Crystal record: Ta8Nb2Si5 (C2/m)

Ta8Nb2Si5 was derived from Ta8Nb2C5 (C2/m; itself made from Ta2C by substitution) by replacing C by Si.

We optimised the atoms and lattice with plane-wave PBEsol, keeping the symmetry. For comparison we relaxed it with r2SCAN+rVV10.

Computing times, on virtual CPUs of a shared Intel Xeon (Granite Rapids) server
Method | k-points | One run
PBEsol | 9×4×9 | 4.1 min on 2 CPUs
r2SCAN+rVV10 | 9×4×9 | 3.1 min on 2 CPUs
One run is the wall time to compute the 15-atom cell from scratch, at fixed geometry with those k-points, plus any analysis of its bands, orbitals and charges, which differs between methods.

The density of states is a broadened average over interpolated bands, and can be 20% or more from the value at the Fermi level itself.

The crystal is monoclinic (C2/m). Its primitive cell in extended XYZ format, in Å:
15
Lattice="0 3.3166 0 -1.9944 0 7.6018 10.1593 -1.6583 0.2211" pbc="T T T"
Si 0.42 1.658 6.139
Si 0 0 0
Si 7.745 0 1.683
Si 5.303 1.658 3.17
Si 2.862 0 4.653
Nb 5.363 0 5.088
Nb 2.801 1.658 2.735
Ta 8.073 0 5.886
Ta 7.812 1.658 3.616
Ta 5.653 1.658 7.354
Ta 5.233 0 1.238
Ta 2.931 1.658 6.585
Ta 2.512 0 0.468
Ta 0.353 0 4.207
Ta 0.092 1.658 1.937

Method | Formation energy (eV/atom) | Volume per atom (Å³) | Density of states within 0.4 eV of E_F (states/eV per atom)
PBEsol | −0.032 | 17.17 | 0.47
r2SCAN+rVV10 | −0.015 | 17.43 | 0.41

It has no band gap in PBEsol, and the states at the Fermi level are mainly Ta d. The machine-learned potential SevenNet-0 has no result, as it relaxes the crystal to another structure.